Computed properties of SrLa2YRu (P4/mmm)

The starting structure is a calculated one from the Alexandria database (agm001619449).

How was it computed?
We optimised the atoms and lattice with plane-wave r2SCAN in our DFT code, keeping the symmetry. For comparison we relaxed it with PBEsol (our DFT code).

Computing times, on virtual CPUs of a shared AMD EPYC server
Method | k-points | One run
r2SCAN (our DFT code) | 7×7×7 | 37 s on 1 CPU
r2SCAN (VASP) | 7×7×7 | not given
PBEsol (our DFT code) | 7×7×7 | 32 s on 1 CPU
TPSS (Quantum ESPRESSO) | 7×7×7 | not given
TM (VASP) | 7×7×7 | not given
HSE06 (our DFT code) | 6×6×6 | 54 s on 4 CPUs
HISS+SOC (our DFT code) | 6×6×6 | 2.7 min on 12 CPUs
PBEsol+DMFT (w2dynamics) | 6×6×6 | not given
One run is the wall time to compute the 5-atom cell from scratch, at fixed geometry with those k-points, plus any analysis of its bands, orbitals and charges, which differs between methods. DMFT's k-points and times are for primitive cells, which can have fewer atoms, and one run covers its bands and all the iterations of its loop.

The plasma energy is the unscreened one, from the bands' slopes on the Fermi surface, which was sampled on a fine grid of its own, and not on the k-mesh. It is not the plasmon's energy, which is shifted by transitions between bands. Among metals that have been measured, Drude fits to optical data mostly come within 10% of such values for simple and noble metals. They are up to about 40% lower for transition metals and their compounds, and lower still for strongly correlated ones. The mean over directions is a root mean square. The product ρλ of resistivity and mean free path follows from the Fermi surface alone, which was sampled on a fine grid of its own, and not on the k-mesh. It assumes one mean free path λ for all electrons, and gives neither ρ nor λ by itself. The smaller it is, the less resistivity a thin film's or wire's surfaces add. As a guide to real films it is rough: among metals that have been measured, fits to resistivity against thickness match it for some, and are larger for most, at times tenfold. The mean over directions is a harmonic one. The k-mesh alone can make changes of about 3% in the density of states, so its trend here is hardly resolved.

What does the calculation predict?
Method | Formation energy (eV/atom) | Volume per atom (Å³) | Drude plasma energy (mean over directions), in eV | Resistivity times mean free path, ρλ (mean over directions), in 10⁻¹⁶ Ω m²
r2SCAN | −0.160 | 35.92 | 2.85 | 22.7
PBEsol | −0.089 | 34.16 | 3.05 | 19.1

It has no band gap in r2SCAN. It has none in HSE06 or HISS+SOC either. WC in the program GPAW has no result, as it didn't converge within the allowed steps. Dynamical mean-field theory (PBEsol+DMFT in w2dynamics; U = 4.7 eV and J = 0.62 eV on Ru d; no 4f states) describes the paramagnet at 600 K. Such results depend on U and J. The paramagnet is a Fermi liquid. It has a mass enhancement of 1.0 and no large unscreened d moment.

What is known of its stability?
At 0 K, PBEsol finds an imaginary vibration in a supercell of 40 atoms, which may only come from too few k-points, though local-orbital PBEsol in the program SIESTA finds no imaginary vibration at the zone centre.

Where are the atoms?
The crystal is tetragonal (P4/mmm). Its primitive cell in extended XYZ format, in Å:
5
Lattice="5.6168 0 0 0 5.6168 0 0 0 5.6923" pbc="T T T"
Sr 0 0 0
Y 2.808 2.808 0
Ru 2.808 2.808 2.846
La 0 2.808 2.846
La 2.808 0 2.846